Relaxed structures: NdNi2P2

In NdNi2P2, one Nd atom in 5 was replaced by Ca, Ba or Ce. All runs used one cell of 25 atoms, in which the atoms and the lattice relaxed.

Ca substituting for Nd in NdNi2P2 (I4/mmm), 1 in 5, spin-polarized, relaxed in PBEsol:
{"group": "I4/m", "cell": {"a": 8.637, "c": 9.426}, "sites": [["Ca", "2a", 0, 0, 0], ["Nd", "8h", 0.0992, 0.3004, 0.5], ["Ni", "4d", 0, 0.5, 0.25], ["Ni", "16i", 0.0998, 0.8007, 0.2482], ["P", "4e", 0, 0, 0.375], ["P", "16i", 0.1006, 0.3007, 0.1253]]}

Ca substituting for Nd in NdNi2P2 (I4/mmm), 1 in 5, spin-polarized, relaxed in r2SCAN:
{"group": "I4/m", "cell": {"a": 8.77, "c": 9.454}, "sites": [["Ca", "2a", 0, 0, 0], ["Nd", "8h", 0.0996, 0.3008, 0.5], ["Ni", "4d", 0, 0.5, 0.25], ["Ni", "16i", 0.0994, 0.8009, 0.2491], ["P", "4e", 0, 0, 0.3729], ["P", "16i", 0.1003, 0.2998, 0.1275]]}
